Crystal record: TiWPd2Si2 (P21/m)

This crystal was built from TiWNi2Si2 (P21/m; itself made from TiNiSi by substitution) by replacing Ni by Pd.

Structure relaxed by r2SCAN in the program VASP. Also run on that structure: LDA (GPAW). Relaxed separately: PBEsol (VASP) and the machine-learned potential PET-OMat-S.

Computing times, on virtual CPUs of a shared Intel Xeon server
Method | k-points | One run
r2SCAN (VASP) | 5×9×5 | not given
PBEsol (VASP) | 5×9×5 | not given
LDA (GPAW) | 5×9×5 | 3.1 min on 8 CPUs
LAK (VASP) | 5×9×5 | not given
PET-OMat-S | n/a | under 1 s on 1 CPU
One run is the wall time to compute the 12-atom cell from scratch, at fixed geometry with those k-points, plus any analysis of its bands, orbitals and charges, which differs between methods.

Optical values are for the mean permittivity over polarisations, from direct transitions, broadened by 0.1 eV or more, and lack excitons, local fields and phonons. They have a k-mesh of their own (8×12×8), which can leave them a few per cent off. Free electrons have Gaussian fillings of 0.2 eV here, and an assumed damping of 0.1 eV. In tests on known metals, the reflectance of orange or red light was typically 5 points off, but up to 30 in coloured ones such as copper and gold. In tests on known crystals, the index and extinction at 193 nm were typically 0.1 off, and at times 0.6. The density of states is a broadened average over interpolated bands, and can be 20% or more from the value at the Fermi level itself.

Property | Method and value
Formation energy (eV/atom) | r2SCAN gives −0.537, PBEsol gives −0.607, PET-OMat-S gives −0.544
Volume per atom (Å³) | r2SCAN gives 14.57, PBEsol gives 14.32, PET-OMat-S gives 14.67
Reflectance at 589 nm (%) | r2SCAN gives 52.4, PBEsol gives 52.8
Refractive index at 589 nm | r2SCAN gives 3.35, PBEsol gives 3.35
Extinction coefficient at 193 nm | r2SCAN gives 2.13, PBEsol gives 2.18
Bulk modulus (GPa) | PET-OMat-S gives 189
Density of states within 0.4 eV of E_F (states/eV per atom) | r2SCAN gives 0.53, PBEsol gives 0.58, LDA gives 0.58

It has no band gap in r2SCAN, and the states at the Fermi level are mainly Ti d, Pd d and W d.

At 0 K, PET-OMat-S finds no imaginary vibration in a supercell of 48 atoms.

The crystal is monoclinic (P21/m). Its primitive cell in fractional coordinates:
a, b, c = 6.38, 3.7, 7.408 Å; α, β, γ = 90°, 90.94°, 90°
Si 0.2305 0.75 0.3675
Si 0.7695 0.25 0.6325
Si 0.7373 0.75 0.1335
Si 0.2627 0.25 0.8665
Ti 0.4695 0.75 0.6699
Ti 0.5305 0.25 0.3301
Pd 0.8501 0.75 0.4393
Pd 0.1499 0.25 0.5607
Pd 0.3576 0.75 0.0677
Pd 0.6424 0.25 0.9323
W 0.9758 0.75 0.856
W 0.0242 0.25 0.144